Relaxed structures: La2Cl3I3

A uniaxial stress strained La2Cl3I3 along [100]. Positive strain is tensile. Indices refer to the conventional cell of the ordered crystal (Amm2). The atoms and the rest of the lattice relaxed, so that the only stress is the imposed one.

La2Cl3I3 (Amm2), -1.5% uniaxial strain along [100], relaxed in PBE+D3(BJ):
{"group": "Amm2", "cell": {"a": 9.309, "b": 4.338, "c": 12.349}, "sites": [["Cl", "2b", 0.5, 0, 0.9187], ["Cl", "4c", 0.1821, 0, 0.3494], ["I", "2a", 0, 0, 0.0649], ["I", "4c", 0.3111, 0, 0.6382], ["La", "2a", 0, 0, 0.7658], ["La", "2b", 0.5, 0, 0.2755]]}

La2Cl3I3 (Amm2), -0.75% uniaxial strain along [100], relaxed in PBE+D3(BJ):
{"group": "Amm2", "cell": {"a": 9.379, "b": 4.324, "c": 12.346}, "sites": [["Cl", "2b", 0.5, 0, 0.9187], ["Cl", "4c", 0.1815, 0, 0.3493], ["I", "2a", 0, 0, 0.0653], ["I", "4c", 0.3113, 0, 0.6383], ["La", "2a", 0, 0, 0.7659], ["La", "2b", 0.5, 0, 0.275]]}

La2Cl3I3 (Amm2), +0.75% uniaxial strain along [100], relaxed in PBE+D3(BJ):
{"group": "Amm2", "cell": {"a": 9.521, "b": 4.299, "c": 12.336}, "sites": [["Cl", "2b", 0.5, 0, 0.9184], ["Cl", "4c", 0.18, 0, 0.3493], ["I", "2a", 0, 0, 0.0662], ["I", "4c", 0.3116, 0, 0.6384], ["La", "2a", 0, 0, 0.7665], ["La", "2b", 0.5, 0, 0.2736]]}

La2Cl3I3 (Amm2), +1.5% uniaxial strain along [100], relaxed in PBE+D3(BJ):
{"group": "Amm2", "cell": {"a": 9.592, "b": 4.287, "c": 12.329}, "sites": [["Cl", "2b", 0.5, 0, 0.9181], ["Cl", "4c", 0.1792, 0, 0.3494], ["I", "2a", 0, 0, 0.0666], ["I", "4c", 0.3117, 0, 0.6384], ["La", "2a", 0, 0, 0.7669], ["La", "2b", 0.5, 0, 0.2728]]}

La2Cl3I3 (Amm2), +1.5% uniaxial strain along [100], other dimensions held, relaxed in PBE+D3(BJ):
{"group": "Amm2", "cell": {"a": 9.592, "b": 4.311, "c": 12.341}, "sites": [["Cl", "2b", 0.5, 0, 0.9175], ["Cl", "4c", 0.1789, 0, 0.349], ["I", "2a", 0, 0, 0.0669], ["I", "4c", 0.3118, 0, 0.6388], ["La", "2a", 0, 0, 0.7669], ["La", "2b", 0.5, 0, 0.2731]]}
